Crystal record: Zr4C2NO (P-1)

This crystal was built from Zr4C3O (Cmmm) by replacing 33.3% of the C by N in an ordered pattern, then rearranging the N and C atoms into a pattern of space group P-1.

The geometry is from r2SCAN (our DFT code, 500 eV cutoff) under symmetry constraints. Values from PBEsol (our DFT code) follow a separate relaxation.

Computing times, on virtual CPUs of a shared AMD EPYC server
Method | k-points | One run
r2SCAN (our DFT code) | 6×6×6 | 4.3 min on 1 CPU
r2SCAN (VASP) | 6×6×6 | not given
PBEsol (our DFT code) | 6×6×6 | 2.7 min on 1 CPU
r2SCAN (our DFT code, second run) | 6×6×6 | 2.1 min on 2 CPUs
HSE06 (our DFT code) | 6×6×6 | 2.8 min on 8 CPUs
One run is the wall time to compute the 16-atom cell from scratch, at fixed geometry with those k-points, plus any analysis of its bands, orbitals and charges, which differs between methods.

The formation energy's elemental references include diamond-cubic C. The density of states is a broadened average over interpolated bands, and can be 20% or more from the value at the Fermi level itself. The k-mesh alone can make changes of about 3% in the density of states, so its trend here is hardly resolved.

Method | Formation energy (eV/atom) | Volume per atom (Å³) | Density of states within 0.4 eV of E_F (states/eV per atom)
r2SCAN | −1.778 | 12.58 | 0.26
PBEsol | −1.691 | 12.28 | 0.28

It has no band gap in r2SCAN, and the states at the Fermi level are mainly Zr d. It has none in HSE06 either.

At 0 K, the machine-learned potential SevenNet-l3i5 finds no imaginary vibration at the zone centre. In r2SCAN another ordering, of space group P2/m, lies 10 meV/atom lower.

{"space_group": "P-1 (No. 2)", "abc_angstrom": [6.564, 6.571, 6.585], "angles": [60.19, 60.1, 60.04], "sites": [["N", "1g", 0, 0.5, 0.5], ["C", "1h", 0.5, 0.5, 0.5], ["N", "1c", 0, 0.5, 0], ["C", "1e", 0.5, 0.5, 0], ["C", "1f", 0.5, 0, 0.5], ["C", "1b", 0, 0, 0.5], ["O", "1a", 0, 0, 0], ["O", "1d", 0.5, 0, 0], ["Zr", "2i", 0.2549, 0.2618, 0.7341], ["Zr", "2i", 0.2529, 0.7385, 0.2613], ["Zr", "2i", 0.246, 0.2541, 0.2569], ["Zr", "2i", 0.7455, 0.2537, 0.2544]]}